Monoclinic HgGa2Se2 from first principles

The starting structure is a calculated one from the Alexandria database (agm005955848).

Method
The geometry is from PBEsol (our DFT code, 420 eV cutoff) under symmetry constraints. Single-point runs followed with G0W0@r2SCAN (VASP), r2SCAN (VASP) and TM (VASP).

Computing times, on virtual CPUs of a shared AMD EPYC server
Method | k-points | One run
PBEsol (our DFT code) | 8×8×2 | 27 s on 1 CPU
r2SCAN (VASP) | 8×8×2 | not given
TM (VASP) | 8×8×2 | not given
HSE06 (our DFT code) | 6×6×2 | 86 s on 1 CPU
G0W0@r2SCAN (VASP) | 6×6×2 | not given
One run is the wall time to compute the 5-atom cell from scratch, at fixed geometry with those k-points, plus any analysis of its bands, orbitals and charges, which differs between methods. Semilocal runs correct the energies, forces and stresses of HSE06 (our DFT code) for a coarse k-mesh, and a single run's time leaves them out.

The relaxed crystal lies within 0.1 Å of the higher symmetry R-3m. In a test of crystals so near a higher symmetry, about one in twenty had stopped over 1 meV per atom short of its minimum. The G0W0@r2SCAN gap is rough, as its basis and k-mesh aren't fully converged. Spin-orbit coupling is left out of the properties listed below, though the crystal holds Hg. TM is Tao and Mo's meta-GGA, which comes from an expansion of the density matrix. TM typically makes a semiconductor's gap 1.0 eV too narrow.

Structure
data_HgGa2Se2
_symmetry_space_group_name_H-M 'C2/m'
_symmetry_Int_Tables_number 12
_cell_length_a 6.467
_cell_length_b 3.735
_cell_length_c 11.113
_cell_angle_alpha 90
_cell_angle_beta 101.3
_cell_angle_gamma 90
loop_
_atom_site_label
_atom_site_fract_x
_atom_site_fract_y
_atom_site_fract_z
Ga1 0.4626 0 0.3887
Se1 0.2405 0 0.7196
Hg1 0 0 0

Stability
At 0 K, PBEsol finds no imaginary vibration at the zone centre.

Properties
Property | Method and value
Band gap (eV) | PBEsol gives 1.01, G0W0@r2SCAN gives 1.91, r2SCAN gives 1.50, TM gives 1.20
Formation energy (eV/atom) | PBEsol gives −0.389
Volume per atom (Å³) | PBEsol gives 26.32
Bulk modulus (GPa) | PBEsol gives 21
Harmonic-mean electron mass (m_e) | PBEsol gives 0.115
Harmonic-mean hole mass (m_e) | PBEsol gives 0.23, r2SCAN gives 0.30, TM gives 0.28
Shear modulus (GPa) | PBEsol gives 11
Debye temperature from elasticity (K) | PBEsol gives 147
Highest TO phonon at Γ (cm⁻¹) | PBEsol gives 305

In PBEsol the gap is direct. The machine-learned potential SevenNet-l3i5 has no result, as it relaxes the parent to another structure.